Relaxed structures: Li3ScBi2

In Li3ScBi2, a fraction x of the Li atoms was replaced by Ag. Every composition used one cell of 12 atoms with 6 of these sites, and the atoms and the lattice relaxed.

Li3ScBi2 (C2/m), relaxed in PBEsol (VASP):
{"group": "C2/m", "cell": {"a": 7.867, "b": 4.546, "c": 6.861, "beta": 90.01}, "sites": [["Bi", "4i", 0.1667, 0.5, 0.2666], ["Li", "2a", 0, 0, 0], ["Li", "4i", 0.1667, 0.5, 0.8385], ["Sc", "2c", 0, 0, 0.5]]}

Li2AgScBi2 (Cm), relaxed in PBEsol (VASP):
{"group": "Cm", "cell": {"a": 7.895, "b": 4.56, "c": 7.044, "beta": 90.0}, "sites": [["Ag", "2a", 0.1666, 0.5, 0.1307], ["Bi", "2a", 0.1667, 0.5, 0.7242], ["Bi", "2a", 0.3333, 0, 0.2863], ["Li", "2a", 0, 0, 0.0036], ["Li", "2a", 0.3333, 0, 0.8552], ["Sc", "2a", 0, 0, 0.4999]]}

LiAg2ScBi2 (C2/m), relaxed in PBEsol (VASP) (doubtful):
{"group": "C2/m", "cell": {"a": 7.9, "b": 4.556, "c": 7.196, "beta": 90.09}, "sites": [["Ag", "4i", 0.1667, 0.5, 0.8808], ["Bi", "4i", 0.1666, 0.5, 0.289], ["Li", "2a", 0, 0, 0], ["Sc", "2c", 0, 0, 0.5]]}

Ag3ScBi2 (C2/m), relaxed in PBEsol (VASP) (doubtful):
{"group": "C2/m", "cell": {"a": 8.036, "b": 4.644, "c": 7.044, "beta": 90.04}, "sites": [["Ag", "2a", 0, 0, 0], ["Ag", "4i", 0.1665, 0.5, 0.1289], ["Bi", "4i", 0.167, 0.5, 0.7023], ["Sc", "2c", 0, 0, 0.5]]}
